Crystal record: ZnSnN2 (Ima2)

This crystal was built from ZnGeN2 (R3m; itself made from GaAs by substitution) by replacing Ge by Sn, then rearranging the Zn and Sn atoms into a pattern of space group Ima2.

The geometry is from PBE (VASP, 520 eV cutoff) under symmetry constraints. Values from the machine-learned potential PET-OMAD-S follow a separate relaxation.

Computing times, on virtual CPUs of a shared server
Method | k-points | One run
PBE (VASP) | 5×5×5 | 3.7 min on 4 CPUs
PET-OMAD-S | n/a | under 1 s on 1 CPU
One run is the wall time to compute the 16-atom cell from scratch, at fixed geometry with those k-points, plus any analysis of its bands, orbitals and charges, which differs between methods.

The crystal is orthorhombic (Ima2). Its primitive cell in POSCAR format:
ZnSnN2
1.0
-3.3692 1.969 -5.5689
3.453 1.9546 -5.5497
0.0338 -3.9439 -5.5666
N Zn Sn
8 4 4
Direct
0.6283 0.1307 0.6307
0.6215 0.6307 0.1307
0.1328 0.1255 0.1296
0.1328 0.6296 0.6255
0.6234 0.6255 0.6296
0.6234 0.1296 0.1255
0.1325 0.6258 0.1258
0.1271 0.1258 0.6258
0.5091 0.9965 0.9965
0.5091 0.4965 0.4965
0.9912 0.0029 0.5029
0.5143 0.5029 0.0029
0.9902 0.5036 0.0036
0.5138 0.0036 0.5036
0.9978 0.0078 0.0078
0.9978 0.5078 0.5078

Zn has 4 N at 2.02 to 2.12 Å; Sn has 4 N at 2.05 to 2.15 Å.

Method | Formation energy (eV/atom) | Volume per atom (Å³) | Bulk modulus (GPa)
PBE | 0.102 | 14.01 | n/a
PET-OMAD-S | −0.027 | 13.46 | 139

It has no band gap in PBE.

A sample of this composition has been made, with a cell that fits P63mc (Senabulya et al., 2016).

At 0 K, PET-OMAD-S finds no imaginary vibration at the zone centre. In PBE another ordering, of space group P-4m2, lies 51 meV/atom lower.